Relaxed structures: Zn5S2Te3

In Zn5S2Te3, one Zn atom in 15 (next to 4 S) was replaced by Ga or Hg. All runs used one cell of 30 atoms, in which the atoms and the lattice relaxed.

Zn5S2Te3 (I-4m2), relaxed in r2SCAN+D3(BJ)-ATM:
{"group": "I-4m2", "cell": {"a": 4.126, "c": 28.638}, "sites": [["S", "4f", 0, 0.5, 0.0416], ["Te", "2c", 0, 0.5, 0.25], ["Te", "4f", 0, 0.5, 0.6393], ["Zn", "2b", 0, 0, 0.5], ["Zn", "4e", 0, 0, 0.0839], ["Zn", "4e", 0, 0, 0.3055]]}

Ga substituting for Zn (next to 4 S) in Zn5S2Te3 (I-4m2), 1 in 15, relaxed in r2SCAN:
{"group": "F222", "cell": {"a": 5.901, "b": 17.701, "c": 28.755}, "sites": [["Ga", "4b", 0, 0, 0.5], ["S", "8h", 0.25, 0.25, 0.5423], ["S", "16k", 0.2378, 0.0879, 0.0434], ["Te", "4d", 0.25, 0.25, 0.75], ["Te", "8h", 0.25, 0.25, 0.1405], ["Te", "8i", 0.25, 0.083, 0.25], ["Te", "16k", 0.2481, 0.0833, 0.6396], ["Zn", "8f", 0, 0.1698, 0], ["Zn", "8g", 0, 0, 0.0851], ["Zn", "8g", 0, 0, 0.3052], ["Zn", "16k", 0.0003, 0.168, 0.4151], ["Zn", "16k", 0.0005, 0.1662, 0.8051]]}

Ga substituting for Zn (next to 4 S) in Zn5S2Te3 (I-4m2), 1 in 15, relaxed in PBEsol:
{"group": "F222", "cell": {"a": 5.855, "b": 17.561, "c": 28.576}, "sites": [["Ga", "4b", 0, 0, 0.5], ["S", "8h", 0.25, 0.25, 0.5424], ["S", "16k", 0.2382, 0.0878, 0.0435], ["Te", "4d", 0.25, 0.25, 0.75], ["Te", "8h", 0.25, 0.25, 0.1405], ["Te", "8i", 0.25, 0.083, 0.25], ["Te", "16k", 0.2483, 0.0834, 0.6397], ["Zn", "8f", 0, 0.1699, 0], ["Zn", "8g", 0, 0, 0.0851], ["Zn", "8g", 0, 0, 0.3052], ["Zn", "16k", 0.0001, 0.168, 0.4151], ["Zn", "16k", 0.0004, 0.1662, 0.8051]]}

Ga substituting for Zn (next to 4 S) in Zn5S2Te3 (I-4m2), 1 in 15, relaxed in r2SCAN+D3(BJ)-ATM:
{"group": "F222", "cell": {"a": 5.878, "b": 17.634, "c": 28.585}, "sites": [["Ga", "4b", 0, 0, 0.5], ["S", "8h", 0.25, 0.25, 0.5423], ["S", "16k", 0.2383, 0.0878, 0.0432], ["Te", "4d", 0.25, 0.25, 0.75], ["Te", "8h", 0.25, 0.25, 0.1404], ["Te", "8i", 0.25, 0.083, 0.25], ["Te", "16k", 0.2483, 0.0833, 0.6395], ["Zn", "8f", 0, 0.17, 0], ["Zn", "8g", 0, 0, 0.0849], ["Zn", "8g", 0, 0, 0.3053], ["Zn", "16k", 0.0002, 0.1679, 0.4152], ["Zn", "16k", 0.0005, 0.1662, 0.8052]]}

Hg substituting for Zn (next to 4 S) in Zn5S2Te3 (I-4m2), 1 in 15, relaxed in r2SCAN:
{"group": "F222", "cell": {"a": 5.893, "b": 17.682, "c": 28.943}, "sites": [["Hg", "4b", 0, 0, 0.5], ["S", "8h", 0.25, 0.25, 0.5426], ["S", "16k", 0.2326, 0.0896, 0.0454], ["Te", "4d", 0.25, 0.25, 0.75], ["Te", "8h", 0.25, 0.25, 0.1414], ["Te", "8i", 0.25, 0.0828, 0.25], ["Te", "16k", 0.2468, 0.0835, 0.6402], ["Zn", "8f", 0, 0.1698, 0], ["Zn", "8g", 0, 0, 0.0864], ["Zn", "8g", 0, 0, 0.3049], ["Zn", "16k", 0.0005, 0.1685, 0.4143], ["Zn", "16k", 0.0009, 0.166, 0.8048]]}

Hg substituting for Zn (next to 4 S) in Zn5S2Te3 (I-4m2), 1 in 15, relaxed in PBEsol:
{"group": "F222", "cell": {"a": 5.846, "b": 17.539, "c": 28.769}, "sites": [["Hg", "4b", 0, 0, 0.5], ["S", "8h", 0.25, 0.25, 0.5426], ["S", "16k", 0.2332, 0.0893, 0.0454], ["Te", "4d", 0.25, 0.25, 0.75], ["Te", "8h", 0.25, 0.25, 0.1415], ["Te", "8i", 0.25, 0.0828, 0.25], ["Te", "16k", 0.2468, 0.0836, 0.6403], ["Zn", "8f", 0, 0.1696, 0], ["Zn", "8g", 0, 0, 0.0864], ["Zn", "8g", 0, 0, 0.3049], ["Zn", "16k", 0.0003, 0.1686, 0.4144], ["Zn", "16k", 0.0009, 0.166, 0.8047]]}

Hg substituting for Zn (next to 4 S) in Zn5S2Te3 (I-4m2), 1 in 15, relaxed in r2SCAN+D3(BJ)-ATM:
{"group": "F222", "cell": {"a": 5.869, "b": 17.611, "c": 28.797}, "sites": [["Hg", "4b", 0, 0, 0.5], ["S", "8h", 0.25, 0.25, 0.5425], ["S", "16k", 0.2326, 0.0896, 0.0453], ["Te", "4d", 0.25, 0.25, 0.75], ["Te", "8h", 0.25, 0.25, 0.1414], ["Te", "8i", 0.25, 0.0828, 0.25], ["Te", "16k", 0.2468, 0.0835, 0.6402], ["Zn", "8f", 0, 0.1698, 0], ["Zn", "8g", 0, 0, 0.0863], ["Zn", "8g", 0, 0, 0.3049], ["Zn", "16k", 0.0004, 0.1686, 0.4144], ["Zn", "16k", 0.001, 0.166, 0.8048]]}
